Relaxed structures: KNbO3

A uniaxial stress strained KNbO3 along [111]. Positive strain is tensile. Indices refer to the conventional cell of the ordered crystal (Pm-3m). The atoms and the rest of the lattice relaxed, so that the only stress is the imposed one.

KNbO3 (Pm-3m), -1.2% uniaxial strain along [111], relaxed in PBEsol (VASP):
{"group": "R-3m", "cell": {"a": 5.657, "c": 6.821}, "sites": [["K", "3a", 0, 0, 0], ["Nb", "3b", 0, 0, 0.5], ["O", "9e", 0, 0.5, 0]]}

KNbO3 (Pm-3m), +1.2% uniaxial strain along [111], relaxed in PBEsol (VASP):
{"group": "R-3m", "cell": {"a": 5.618, "c": 6.987}, "sites": [["K", "3a", 0, 0, 0], ["Nb", "3b", 0, 0, 0.5], ["O", "9e", 0, 0.5, 0]]}

KNbO3 (Pm-3m), +2.4% uniaxial strain along [111], relaxed in PBEsol (VASP):
{"group": "R-3m", "cell": {"a": 5.599, "c": 7.07}, "sites": [["K", "3a", 0, 0, 0], ["Nb", "3b", 0, 0, 0.5], ["O", "9e", 0, 0.5, 0]]}

KNbO3 (Pm-3m), +2.4% uniaxial strain along [111], other dimensions held, relaxed in PBEsol (VASP):
{"group": "R-3m", "cell": {"a": 5.637, "c": 7.07}, "sites": [["K", "3a", 0, 0, 0], ["Nb", "3b", 0, 0, 0.5], ["O", "9e", 0, 0.5, 0]]}
